Monoclinic Cs2Mg2Br3I3 from first principles

The starting structure is that of CsMgBr3 (P6_3/mmc), with half of the Br replaced by I in one ordered arrangement.

Quantum ESPRESSO relaxed the cell in PBEsol, with GBRV 1.5 ultrasoft PBEsol pseudopotentials, cutoffs of 40 Ry for the orbitals and 320 Ry for the density, and Gaussian smearing of 0.02 eV. A copy was also relaxed with the machine-learned potential PET-OMat-S.

Computing times, on virtual CPUs of a shared server
Method | k-points | One run
PBEsol (Quantum ESPRESSO) | 4×4×4 | 2.9 min on 8 CPUs
r2SCAN+D4 (VASP) | 4×4×4 | not given
HSE06 (VASP) | 2×2×2 | not given
PET-OMat-S | n/a | under 1 s on 1 CPU
One run is the wall time to compute the 10-atom cell from scratch, at fixed geometry with those k-points, plus any analysis of its bands, orbitals and charges, which differs between methods.

The formation energy's elemental references include the Br2 molecule and the I2 molecule.

{"space_group": "Pm (No. 6)", "abc_angstrom": [7.83, 6.707, 7.87], "angles": [90, 118.85, 90], "sites": [["Mg", "2c", 0.0074, 0.2535, 0.0033], ["Br", "1b", 0.311, 0.5, 0.1438], ["Br", "1b", 0.8451, 0.5, 0.1452], ["Br", "1a", 0.1623, 0, 0.8605], ["I", "1a", 0.1641, 0, 0.3474], ["I", "1a", 0.6626, 0, 0.8416], ["I", "1b", 0.8381, 0.5, 0.6501], ["Cs", "1a", 0.6596, 0, 0.3353], ["Cs", "1b", 0.3424, 0.5, 0.6693]]}

Mg has 3 Br at 2.63 to 2.66 and 3 I at 2.91 to 2.94 Å.

Formation energy (eV/atom): PBEsol gives −1.643, PET-OMat-S gives −1.597

At 0 K, PET-OMat-S finds almost no stiffness against one strain.